Relaxed structures: Ba2Ca2SbBiS

Films of Ba2Ca2SbBiS with (100) faces were cut to different thicknesses. Each has the bulk's composition, and bare surfaces. The in-plane lattice was held at the bulk's, and all atoms relaxed.

Ba2Ca2SbBiS (I4mm), relaxed in r2SCAN+SOC:
{"group": "I4mm", "cell": {"a": 5.267, "c": 18.154}, "sites": [["Ba", "2a", 0, 0, 0.6529], ["Ba", "2a", 0, 0, 0.9999], ["Bi", "2a", 0, 0, 0.1995], ["Ca", "4b", 0, 0.5, 0.3287], ["S", "2a", 0, 0, 0.8267], ["Sb", "2a", 0, 0, 0.4527]]}

The (100) surface of Ba2Ca2SbBiS (I4mm), 5.2 Å film, relaxed in r2SCAN:
14
Lattice="5.2674 0 0 0 18.1652 0 0 0 15.6012" pbc="T T F"
S 2.634 12.246 5.758
Ca 0 12.246 6.29
Ba 2.634 8.962 6.396
Ba 2.634 15.527 6.507
Ca 0 3.082 6.925
Bi 2.634 5.413 7.098
Sb 2.634 0.848 7.267
Sb 0 9.931 8.335
Bi 0 14.496 8.503
Ca 2.634 12.165 8.676
Ba 0 6.444 9.095
Ba 0 18.045 9.206
Ca 2.634 3.164 9.311
S 0 3.164 9.843

The (100) surface of Ba2Ca2SbBiS (I4mm), 5.2 Å film, relaxed in PBEsol:
14
Lattice="5.2028 0 0 0 17.9004 0 0 0 15.6012" pbc="T T F"
S 2.601 12.07 5.786
Ca 0 12.07 6.287
Ba 2.601 8.846 6.398
Ba 2.601 15.289 6.516
Ca 0 3.033 6.928
Bi 2.601 5.335 7.1
Sb 2.601 0.832 7.282
Sb 0 9.782 8.32
Bi 0 14.285 8.501
Ca 2.601 11.983 8.673
Ba 0 6.339 9.085
Ba 0 17.796 9.203
Ca 2.601 3.12 9.315
S 0 3.12 9.815

The (100) surface of Ba2Ca2SbBiS (I4mm), 5.2 Å film, relaxed in r2SCAN+SOC:
14
Lattice="5.267 0 0 0 18.1537 0 0 0 15.6012" pbc="T T F"
S 2.633 12.236 5.759
Ca 0 12.241 6.284
Ba 2.633 8.954 6.396
Ba 2.633 15.519 6.501
Ca 0 3.074 6.928
Bi 2.633 5.412 7.107
Sb 2.633 0.852 7.267
Sb 0 9.929 8.334
Bi 0 14.489 8.495
Ca 2.633 12.151 8.673
Ba 0 6.443 9.1
Ba 0 18.03 9.205
Ca 2.633 3.164 9.317
S 0 3.159 9.843

The (100) surface of Ba2Ca2SbBiS (I4mm), 7.8 Å film, relaxed in r2SCAN:
21
Lattice="5.2674 0 0 0 18.1652 0 0 0 18.2024" pbc="T T F"
S 2.634 12.233 6.271
Ca 0 2.994 6.352
Bi 2.634 5.48 6.612
Ba 2.634 15.686 6.62
Sb 2.634 0.826 6.696
Ba 2.634 8.849 6.692
Ca 0 12.236 6.823
Ba 0 0.136 9.101
S 0 3.144 9.101
Ca 2.634 3.103 9.101
Ba 0 6.132 9.101
Sb 0 9.971 9.101
Ca 2.634 12.236 9.101
Bi 0 14.561 9.101
Ca 0 12.236 11.38
Sb 2.634 0.826 11.506
Ba 2.634 8.849 11.511
Bi 2.634 5.48 11.59
Ba 2.634 15.686 11.582
Ca 0 2.994 11.851
S 2.634 12.233 11.931

The (100) surface of Ba2Ca2SbBiS (I4mm), 7.8 Å film, relaxed in PBEsol:
21
Lattice="5.2028 0 0 0 17.9004 0 0 0 18.2024" pbc="T T F"
S 2.601 12.053 6.296
Ca 0 2.961 6.394
Sb 2.601 0.826 6.744
Bi 2.601 5.381 6.677
Ba 2.601 15.414 6.674
Ba 2.601 8.765 6.752
Ca 0 12.054 6.8
Ba 0 0.125 9.101
S 0 3.1 9.101
Ca 2.601 3.052 9.101
Ba 0 6.057 9.101
Sb 0 9.825 9.101
Ca 2.601 12.061 9.101
Bi 0 14.347 9.101
Ca 0 12.054 11.402
Sb 2.601 0.826 11.459
Bi 2.601 5.381 11.525
Ba 2.601 8.765 11.451
Ba 2.601 15.414 11.529
Ca 0 2.961 11.809
S 2.601 12.053 11.907

The (100) surface of Ba2Ca2SbBiS (I4mm), 7.8 Å film, relaxed in r2SCAN+SOC:
21
Lattice="5.267 0 0 0 18.1537 0 0 0 18.2024" pbc="T T F"
S 2.633 12.275 6.272
Ca 0 2.895 6.366
Ba 2.633 15.645 6.619
Sb 2.633 0.834 6.679
Bi 2.633 5.488 6.703
Ba 2.633 8.922 6.729
Ca 0 12.229 6.772
Ba 0 0.096 9.101
Ca 2.633 3.031 9.101
S 0 3.13 9.101
Ba 0 6.133 9.101
Sb 0 9.988 9.101
Ca 2.633 12.277 9.101
Bi 0 14.555 9.101
Ca 0 12.229 11.43
Sb 2.633 0.834 11.523
Bi 2.633 5.488 11.499
Ba 2.633 8.922 11.473
Ba 2.633 15.645 11.584
Ca 0 2.895 11.836
S 2.633 12.275 11.93

The (100) surface of Ba2Ca2SbBiS (I4mm), 10.4 Å film, relaxed in r2SCAN:
28
Lattice="5.2674 0 0 0 18.1652 0 0 0 20.8036" pbc="T T F"
S 2.634 12.206 5.778
Ca 0 12.222 6.367
Ba 2.634 8.838 6.536
Ba 2.634 15.677 6.525
Ca 0 3.079 6.749
Bi 2.634 5.417 7.066
Sb 2.634 0.849 7.176
Sb 0 9.944 8.572
Ca 2.634 12.215 8.634
Bi 0 14.548 8.596
Ba 0 0.04 9.341
Ba 0 6.258 9.279
Ca 2.634 3.127 9.392
S 0 3.148 9.52
S 2.634 12.23 11.284
Ca 0 12.209 11.411
Ba 2.634 9.123 11.463
Ba 2.634 15.34 11.525
Sb 2.634 0.861 12.231
Ca 0 3.132 12.169
Bi 2.634 5.465 12.208
Sb 0 9.932 13.627
Bi 0 14.499 13.738
Ca 2.634 12.161 14.054
Ba 0 6.595 14.279
Ba 0 17.921 14.267
Ca 2.634 3.139 14.437
S 0 3.124 15.025

The (100) surface of Ba2Ca2SbBiS (I4mm), 10.4 Å film, relaxed in PBEsol:
28
Lattice="5.2028 0 0 0 17.9004 0 0 0 20.8036" pbc="T T F"
S 2.601 12.028 5.806
Ca 0 12.044 6.375
Ba 2.601 8.722 6.591
Ba 2.601 15.441 6.572
Ca 0 3.025 6.827
Bi 2.601 5.339 7.153
Sb 2.601 0.828 7.274
Sb 0 9.807 8.59
Ca 2.601 12.04 8.63
Bi 0 14.334 8.613
Ba 0 6.17 9.343
Ba 0 0.038 9.415
Ca 2.601 3.078 9.466
S 0 3.104 9.551
Ca 0 12.029 11.338
S 2.601 12.055 11.252
Ba 2.601 8.988 11.388
Ba 2.601 15.12 11.46
Sb 2.601 0.856 12.214
Ca 0 3.09 12.174
Bi 2.601 5.384 12.19
Sb 0 9.778 13.53
Bi 0 14.289 13.651
Ca 2.601 11.975 13.977
Ba 0 6.491 14.232
Ba 0 17.672 14.213
Ca 2.601 3.094 14.429
S 0 3.078 14.998

The (100) surface of Ba2Ca2SbBiS (I4mm), 10.4 Å film, relaxed in r2SCAN+SOC:
28
Lattice="5.267 0 0 0 18.1537 0 0 0 20.8036" pbc="T T F"
S 2.633 12.198 5.784
Ca 0 12.218 6.367
Ba 2.633 8.835 6.539
Ba 2.633 15.666 6.524
Ca 0 3.064 6.747
Bi 2.633 5.415 7.069
Sb 2.633 0.853 7.172
Sb 0 9.943 8.578
Ca 2.633 12.206 8.637
Bi 0 14.54 8.597
Ba 0 0.035 9.344
Ba 0 6.256 9.275
Ca 2.633 3.122 9.393
S 0 3.148 9.516
S 2.633 12.224 11.288
Ca 0 12.199 11.411
Ba 2.633 9.112 11.459
Ba 2.633 15.333 11.529
Sb 2.633 0.866 12.226
Ca 0 3.129 12.166
Bi 2.633 5.463 12.207
Sb 0 9.929 13.632
Bi 0 14.492 13.734
Ca 2.633 12.141 14.057
Ba 0 6.589 14.279
Ba 0 17.912 14.265
Ca 2.633 3.141 14.437
S 0 3.121 15.02

The (100) surface of Ba2Ca2SbBiS (I4mm), 13.0 Å film, relaxed in r2SCAN:
35
Lattice="5.2674 0 0 0 18.1652 0 0 0 23.4048" pbc="T T F"
S 2.634 12.215 6.17
Ca 0 3.05 6.311
Bi 2.634 5.481 6.654
Ba 2.634 15.634 6.697
Sb 2.634 0.792 6.765
Ba 2.634 8.857 6.754
Ca 0 12.215 6.784
S 0 3.15 9.033
Ca 2.634 3.119 9.008
Sb 0 9.976 9.044
Ca 2.634 12.215 9.01
Bi 0 14.529 9.032
Ba 0 0.117 9.108
Ba 0 6.181 9.071
Sb 2.634 0.845 11.702
Ca 0 3.121 11.702
Bi 2.634 5.488 11.702
Ba 2.634 8.998 11.702
Ca 0 12.191 11.702
S 2.634 12.25 11.702
Ba 2.634 15.503 11.702
Ba 0 0.117 14.296
Ba 0 6.181 14.334
S 0 3.15 14.372
Ca 2.634 3.119 14.397
Sb 0 9.976 14.36
Ca 2.634 12.215 14.395
Bi 0 14.529 14.373
Sb 2.634 0.792 16.64
Ca 0 12.215 16.62
Ba 2.634 8.857 16.651
Ba 2.634 15.634 16.708
Bi 2.634 5.481 16.751
Ca 0 3.05 17.094
S 2.634 12.215 17.235

The (100) surface of Ba2Ca2SbBiS (I4mm), 13.0 Å film, relaxed in PBEsol:
35
Lattice="5.2028 0 0 0 17.9004 0 0 0 23.4048" pbc="T T F"
S 2.601 12.039 6.221
Ca 0 2.968 6.381
Bi 2.601 5.395 6.727
Ca 0 12.032 6.813
Ba 2.601 15.365 6.78
Sb 2.601 0.778 6.86
Ba 2.601 8.772 6.851
Ca 2.601 12.04 9.039
S 0 3.112 9.058
Ca 2.601 3.07 9.078
Ba 0 6.106 9.128
Sb 0 9.836 9.092
Bi 0 14.315 9.076
Ba 0 0.105 9.168
Sb 2.601 0.861 11.702
Ca 0 3.07 11.702
Bi 2.601 5.403 11.702
Ba 2.601 8.913 11.702
Ca 0 12.018 11.702
S 2.601 12.085 11.702
Ba 2.601 15.254 11.702
Ba 0 0.105 14.237
S 0 3.112 14.347
Ca 2.601 3.07 14.327
Ba 0 6.106 14.277
Sb 0 9.836 14.313
Bi 0 14.315 14.329
Ca 2.601 12.04 14.366
Sb 2.601 0.778 16.545
Ba 2.601 8.772 16.553
Ca 0 12.032 16.592
Ba 2.601 15.365 16.624
Bi 2.601 5.395 16.677
Ca 0 2.968 17.023
S 2.601 12.039 17.184

The (100) surface of Ba2Ca2SbBiS (I4mm), 13.0 Å film, relaxed in r2SCAN+SOC:
35
Lattice="5.267 0 0 0 18.1537 0 0 0 23.4048" pbc="T T F"
S 2.633 12.215 6.164
Ca 0 2.985 6.323
Bi 2.633 5.483 6.682
Ba 2.633 15.603 6.686
Sb 2.633 0.8 6.759
Ba 2.633 8.892 6.768
Ca 0 12.216 6.769
Ca 2.633 3.09 9.017
S 0 3.152 9.037
Ca 2.633 12.217 9.009
Bi 0 14.527 9.028
Ba 0 0.095 9.111
Ba 0 6.19 9.093
Sb 0 9.983 9.052
Sb 2.633 0.856 11.702
Ca 0 3.081 11.702
Bi 2.633 5.492 11.702
Ba 2.633 9.031 11.702
Ca 0 12.188 11.702
S 2.633 12.261 11.702
Ba 2.633 15.479 11.702
Ba 0 0.095 14.294
Ba 0 6.19 14.311
Ca 2.633 3.09 14.387
S 0 3.152 14.368
Sb 0 9.983 14.353
Ca 2.633 12.217 14.396
Bi 0 14.527 14.377
Sb 2.633 0.8 16.646
Ba 2.633 8.892 16.636
Ca 0 12.216 16.636
Bi 2.633 5.483 16.723
Ba 2.633 15.603 16.719
Ca 0 2.985 17.082
S 2.633 12.215 17.241
